Relaxed structures: Na2CeYSe4

Films of Na2CeYSe4 with (010) faces were cut to different thicknesses. Each has the bulk's composition, and bare surfaces. Indices refer to the conventional cell of the ordered crystal (C2/m). On the hexagonal axes of the simpler crystal in which Y and Ce aren't told apart, (010) is of the type {11-20}. The in-plane lattice was held at the bulk's, and all atoms relaxed.

The (010) surface of Na2CeYSe4 (C2/m), 4.2 Å film, spin-polarized, relaxed in PBEsol:
16
Lattice="7.2179 -0.0002 0 -2.4104 13.7503 0 0 0 15.0825" pbc="T T F"
Se 5.891 1.711 6.164
Se -1.083 12.039 6.164
Ce 3.609 0 6.568
Se 3.809 5.391 6.638
Se 0.998 8.359 6.638
Na 1.17 3.56 6.781
Na 3.638 10.191 6.781
Y -1.205 6.875 7.35
Y 0 0 7.733
Na 4.843 3.315 8.301
Na -0.035 10.435 8.301
Se 2.203 1.484 8.445
Se 2.604 12.266 8.445
Ce 2.404 6.875 8.514
Se 0.122 5.164 8.919
Se 4.686 8.586 8.919
